Crystal record: NbAgCuAl (P4mm)

This crystal was derived from TiAgCuAl (P4mm; itself made from TiCu by substitution) by replacing Ti by Nb.

We optimised the atoms and lattice with plane-wave PBEsol, keeping the symmetry. For comparison we relaxed it with the machine-learned potential SevenNet-0.

Computing times, on virtual CPUs of a shared Intel Xeon (Granite Rapids) server
Method | k-points | One run
PBEsol | 12×12×5 | 35 s on 1 CPU
r2SCAN | 12×12×5 | 25 s on 1 CPU
SevenNet-0 | n/a | under 1 s on 1 CPU
One run is the wall time to compute the 4-atom cell from scratch, at fixed geometry with those k-points, plus any analysis of its bands, orbitals and charges, which differs between methods.

The plasma energy is the unscreened one, from the bands' slopes on the Fermi surface, which was sampled on a fine grid of its own, and not on the k-mesh. It is not the plasmon's energy, which is shifted by transitions between bands. Among metals that have been measured, Drude fits to optical data mostly come within 10% of such values for simple and noble metals. They are up to about 40% lower for transition metals and their compounds, and lower still for strongly correlated ones. The mean over directions is a root mean square. The resistivity is only the part that phonons cause in a perfect, ordered crystal, by the Boltzmann equation with harmonic phonons and no thermal expansion. In tests, half of 39 compounds measured 1.2 to 2 times PBEsol's, in part from their defects. A third measured more, carbides often several times as much, and a few somewhat less. The mean over directions is the inverse of the mean conductivity, and is near a polycrystal's value.

Property | PBEsol | SevenNet-0
Formation energy (eV/atom) | −0.115 | −0.121
Volume per atom (Å³) | 14.96 | 14.88
Resistivity from phonons at 300 K (mean over directions), in μΩ cm | 10.4 | n/a
Drude plasma energy (mean over directions), in eV | 4.85 | n/a

It has no band gap in PBEsol.

At 0 K, PBEsol finds no imaginary vibration in a supercell of 72 atoms, though SevenNet-0 finds it unstable, with imaginary vibration in a supercell of 16 atoms (down to 50i cm⁻¹).

Tetragonal, P4mm (No. 99), with a = 2.847 Å, c = 7.380 Å
Al 1b (1/2, 1/2, 0.653)
Nb 1a (0, 0, 0.389)
Cu 1a (0, 0, 0.857)
Ag 1b (1/2, 1/2, 0.100)